Relaxed structures: Mo4C3Si

One point defect at a time was put into Mo4C3Si: Si-on-C antisite (site 3 of 3); N interstitial. The perfect cell has 32 atoms. Its lattice was held, and the atoms relaxed.

A neutral Si-on-C antisite (site 3 of 3) in Mo4C3Si (Pmm2), 32-atom cell, relaxed in r2SCAN:
{"group": "Fmm2", "cell": {"a": 11.895, "b": 11.903, "c": 10.426}, "sites": [["C", "4a", 0, 0, 0.7123], ["C", "8c", 0, 0.1248, 0.4587], ["C", "8c", 0, 0.1264, 0.9508], ["C", "8c", 0, 0.25, 0.2074], ["C", "16e", 0.2496, 0.1265, 0.9591], ["Mo", "8d", 0.1211, 0, 0.8797], ["Mo", "8d", 0.1271, 0, 0.3968], ["Mo", "16e", 0.1151, 0.1238, 0.6218], ["Mo", "16e", 0.1182, 0.1328, 0.109], ["Mo", "16e", 0.12, 0.2478, 0.3803], ["Si", "4a", 0, 0, 0.2188], ["Si", "8b", 0.25, 0.25, 0.2093], ["Si", "8d", 0.2419, 0, 0.2083]]}

A neutral Si-on-C antisite (site 3 of 3) in Mo4C3Si (Pmm2), 32-atom cell, relaxed in PBEsol:
{"group": "Fmm2", "cell": {"a": 11.805, "b": 11.881, "c": 10.332}, "sites": [["C", "4a", 0, 0, 0.0373], ["C", "8d", 0.1247, 0, 0.2916], ["C", "8d", 0.1263, 0, 0.7994], ["C", "8d", 0.2497, 0, 0.5421], ["C", "16e", 0.1268, 0.2493, 0.7911], ["Mo", "8c", 0, 0.1209, 0.87], ["Mo", "8c", 0, 0.1275, 0.3529], ["Mo", "16e", 0.1239, 0.1144, 0.1283], ["Mo", "16e", 0.1328, 0.1176, 0.641], ["Mo", "16e", 0.2477, 0.1197, 0.3698], ["Si", "4a", 0, 0, 0.5301], ["Si", "8b", 0.25, 0.25, 0.041], ["Si", "8c", 0, 0.2425, 0.5423]]}

A neutral N interstitial in Mo4C3Si (Pmm2), 32-atom cell, relaxed in r2SCAN:
33
Lattice="5.9515 0 5.2129 -5.9515 0 5.2129 0 -5.9474 5.2129" pbc="T T T"
Mo -0.029 -1.508 2.525
N 1.488 -2.319 3.644
Mo -1.472 -4.349 5.322
Mo -4.464 -1.501 5.315
Mo -1.484 -1.502 5.334
Mo 4.46 -1.502 5.334
Mo 1.488 -1.385 5.428
Mo 1.488 -4.501 5.482
C -2.977 -2.928 6.087
C 0.005 -2.921 6.111
C 2.971 -2.921 6.111
C -0.028 -5.923 6.156
Mo -2.913 -4.371 7.707
Mo -2.947 -1.508 7.738
Mo -0.008 -4.268 7.822
Mo 2.984 -4.268 7.822
Mo 0 -1.563 7.812
Mo 2.976 -1.563 7.812
Si -1.474 -5.911 8.748
Si 1.488 -5.873 8.715
C -1.518 -2.924 8.732
C 4.494 -2.924 8.732
C 1.488 -2.918 8.768
C -4.464 -3.616 8.876
Mo -1.504 -4.349 10.535
Mo 1.488 -4.348 10.537
C 0.002 -2.928 11.3
C -2.948 -5.923 11.369
C -0.017 -5.911 11.359
C 2.992 -5.911 11.359
Mo -0.063 -4.371 12.92
Si 1.488 -5.869 13.935
Si -1.501 -5.911 13.961

A neutral N interstitial in Mo4C3Si (Pmm2), 32-atom cell, relaxed in PBEsol:
33
Lattice="5.9024 0 5.166 -5.9024 0 5.166 0 -5.9405 5.166" pbc="T T T"
Mo -0.033 -1.518 2.5
N 1.476 -2.302 3.619
Mo -1.457 -4.343 5.273
Mo -4.427 -1.499 5.269
Mo -1.469 -1.505 5.284
Mo 4.421 -1.505 5.284
Mo 1.476 -4.492 5.436
Mo 1.476 -1.382 5.39
C -2.952 -2.926 6.028
C -0.029 -5.918 6.098
C 0.006 -2.919 6.056
C 2.945 -2.919 6.056
Mo -2.886 -4.355 7.638
Mo 0 -1.569 7.744
Mo 2.951 -1.569 7.744
Mo -2.919 -1.518 7.666
Mo -0.006 -4.257 7.753
Mo 2.957 -4.257 7.753
Si 1.476 -5.875 8.632
Si -1.461 -5.904 8.665
C -1.504 -2.922 8.659
C 1.476 -2.916 8.697
C 4.455 -2.922 8.659
C -4.427 -3.602 8.795
Mo -1.494 -4.343 10.439
Mo 1.476 -4.345 10.441
C 0.001 -2.926 11.194
C -2.922 -5.918 11.264
C -0.02 -5.899 11.254
C 2.972 -5.899 11.254
Mo -0.065 -4.355 12.804
Si -1.49 -5.904 13.831
Si 1.476 -5.862 13.805
